Relaxed structures: CsBrF

In CsBrF, every Cs atom was replaced by Li or Na. Each began in the structure of CsBrF, and the atoms and the lattice relaxed within its symmetry.

CsBrF (I4/mmm), relaxed in LDA (Quantum ESPRESSO):
{"group": "I4/mmm", "cell": {"a": 4.14, "c": 19.31}, "sites": [["Br", "4e", 0, 0, 0.0618], ["Cs", "4e", 0, 0, 0.3312], ["F", "4e", 0, 0, 0.1854]]}

LiBrF (I4/mmm), unstable to distortion according to a learned potential, relaxed in LDA (Quantum ESPRESSO):
{"group": "I4/mmm", "cell": {"a": 3.286, "c": 17.857}, "sites": [["Br", "4e", 0, 0, 0.065], ["F", "4e", 0, 0, 0.2025], ["Li", "4e", 0, 0, 0.3031]]}
